Computed properties of CaLa4Zn5 (P4/mmm)

The starting structure is a calculated one from the Alexandria database (agm003645469).

Method
We optimised the atoms and lattice with plane-wave r2SCAN in our DFT code, keeping the symmetry. We then ran the hybrid HSE06 (our DFT code) on the result. For comparison we relaxed it with PBEsol (our DFT code) and the machine-learned potential MACE-MPA-0.

Computing times, on virtual CPUs of a shared Intel Xeon server
Method | k-points | One run
r2SCAN (our DFT code) | 8×8×2 | 84 s on 1 CPU
r2SCAN (VASP) | 8×8×2 | not given
PBEsol (our DFT code) | 8×8×2 | 70 s on 1 CPU
r2SCAN+rVV10 (our DFT code) | 8×8×2 | 52 s on 1 CPU
HSE06 (our DFT code) | 8×8×2 | 92 s on 6 CPUs
MACE-MPA-0 | n/a | under 1 s on 1 CPU
One run is the wall time to compute the 10-atom cell from scratch, at fixed geometry with those k-points, plus any analysis of its bands, orbitals and charges, which differs between methods.

HSE06 tends to make a metal's bands too wide and its moments too large, so a GGA is often nearer to measurement. The density of states is a broadened average over interpolated bands, and can be 20% or more from the value at the Fermi level itself.

Structure
{"space_group": "P4/mmm (No. 123)", "abc_angstrom": [3.747, 3.747, 18.626], "angles": [90, 90, 90], "sites": [["Ca", "1a", 0, 0, 0], ["Zn", "1d", 0.5, 0.5, 0.5], ["Zn", "2h", 0.5, 0.5, 0.0984], ["Zn", "2h", 0.5, 0.5, 0.2992], ["La", "2g", 0, 0, 0.1979], ["La", "2g", 0, 0, 0.3982]]}

Properties
Property | Method and value
Formation energy (eV/atom) | r2SCAN gives −0.310, PBEsol gives −0.260, MACE-MPA-0 gives −0.307
Volume per atom (Å³) | r2SCAN gives 26.15, PBEsol gives 24.93, MACE-MPA-0 gives 26.40
Bulk modulus (GPa) | PBEsol gives 47, MACE-MPA-0 gives 39
Density of states at E_F (states/eV per atom) | r2SCAN gives 0.87, HSE06 gives 0.73, PBEsol gives 0.88
Shear modulus (GPa) | PBEsol gives 26, MACE-MPA-0 gives 22
Debye temperature from elasticity (K) | PBEsol gives 235, MACE-MPA-0 gives 215

It has no band gap in r2SCAN. It has none in HSE06 either.

Stability
At 0 K, PBEsol finds no imaginary vibration at the zone centre, though MACE-MPA-0 finds a vibration that is very soft or unstable.